V6Fe7 (R-3m)

The starting structure is a calculated one, made by putting other elements into a structure from the Materials Project or the Crystallography Open Database and relaxing it with the learned potential PET-OMat.

Method
Our DFT code relaxed the cell in r2SCAN, with our DFT code's soft PAW datasets, plane waves to 500 eV, Gaussian smearing of 0.1 eV. A copy was also relaxed with the machine-learned potential SevenNet-0.

Computing times, on virtual CPUs of a shared AMD EPYC server
Method | k-points | One run
r2SCAN (our DFT code) | 8×8×8 | 89 s on 4 CPUs
r2SCAN (VASP) | 8×8×8 | not given
r2SCAN+rVV10 (our DFT code) | 8×8×8 | 2.5 min on 2 CPUs
SevenNet-0 | n/a | under 1 s on 1 CPU
PBEsol+DMFT (w2dynamics) | 8×8×8 | not given
One run is the wall time to compute the 13-atom cell from scratch, at fixed geometry with those k-points, plus any analysis of its bands, orbitals and charges, which differs between methods. DMFT's k-points and times are for primitive cells, which can have fewer atoms, and one run covers its bands and all the iterations of its loop.

r2SCAN tends to overstate a metal's moments. Bulk V6Fe7 was computed with parallel spins. At its relaxed geometry under PBEsol, the lower of two antiparallel starts ends within 15 meV per magnetic atom, so the true order is left open. That test may not hold for r2SCAN, which finds much larger moments.

Structure
The crystal is trigonal (R-3m). Its primitive cell in extended XYZ format, in Å:
13
Lattice="2.3371 4.0479 0 -2.3371 4.0479 0 0 -2.6986 8.4205" pbc="T T T"
V 0 0 4.23
V 0 5.397 4.191
V 0 2.699 0.425
V 0 2.699 7.995
V 0 2.699 3.074
V 0 2.699 5.346
Fe 0 0 0
Fe 1.16 4.727 1.955
Fe -1.16 0.67 6.466
Fe 0 6.737 1.955
Fe 0 -1.34 6.466
Fe -1.16 4.727 1.955
Fe 1.16 0.67 6.466

Stability
At 0 K, PBEsol in our DFT code finds no imaginary vibration at the zone centre. In r2SCAN it is unstable against its elements.

Properties
Formation energy (eV/atom): SevenNet-0 gives −0.231
Volume per atom (Å³): SevenNet-0 gives 11.82
Bulk modulus (GPa): SevenNet-0 gives 191

Dynamical mean-field theory (PBEsol+DMFT in w2dynamics; U = 6.6 eV and J = 0.82 eV on Fe d; U = 4.9 eV and J = 0.64 eV on V d) describes the paramagnet at 600 K. Such results depend on U and J. The paramagnet is a Fermi liquid. It has a mass enhancement of 1.7 and no large unscreened d moment.